Relaxed structures: W2Ir3Co3

The amount of Rh in W2Ir3Co3 was varied, by putting it in place of one Ir atom in cells of 24 and 16 atoms. In each cell the atoms and the lattice relaxed.

Rh substituting for Ir in W2Ir3Co3 (P-6m2), 11.1% Rh, spin-polarized, relaxed in PBEsol:
24
Lattice="2.6691 -4.6286 -4.1801 -5.3431 -0.0028 -4.1801 2.6741 4.6317 -4.1803" pbc="T T T"
Co -1.357 -2.307 -8.359
Co -2.671 -0.029 -8.36
W 0.004 -0.002 -8.36
Co 2.672 -0.023 -8.357
Co -1.31 2.328 -8.361
Ir -1.297 -3.839 -6.271
Rh 1.303 -3.84 -6.27
Ir 0.002 -1.588 -6.27
W -2.674 -1.544 -6.27
W 2.664 -1.544 -6.27
Ir -3.975 0.791 -6.274
Ir -1.369 0.792 -6.27
Ir 1.369 0.794 -6.265
Ir 3.973 0.793 -6.27
Ir -2.672 3.046 -6.275
W 0 3.094 -6.27
Ir 2.671 3.05 -6.266
W 2.67 -4.625 -4.181
Co -1.354 -2.302 -4.182
Co 1.357 -2.301 -4.177
Co -2.672 -0.027 -4.184
W -0.002 -0.002 -4.179
Co -1.313 2.327 -4.183
Co 1.31 2.332 -4.18

Rh substituting for Ir in W2Ir3Co3 (P-6m2), 16.7% Rh, spin-polarized, relaxed in PBEsol:
16
Lattice="5.3387 0.004 0 -2.6659 4.6255 0 0 0 8.3614" pbc="T T T"
Co 1.318 2.325 0.007
W -2.665 4.625 0.005
Ir 1.375 0.792 2.09
Rh 3.977 0.79 2.09
Ir 2.675 3.043 2.09
W -0.005 3.089 2.09
Co -1.313 2.324 4.183
Co 1.318 2.325 4.174
W -2.665 4.625 4.176
Co 0.004 4.605 4.183
Ir 1.365 0.795 6.271
Ir 3.968 0.795 6.271
Ir 2.667 3.05 6.271
W 0 3.087 6.271
Co -1.313 2.324 8.36
Co 0.004 4.605 8.36
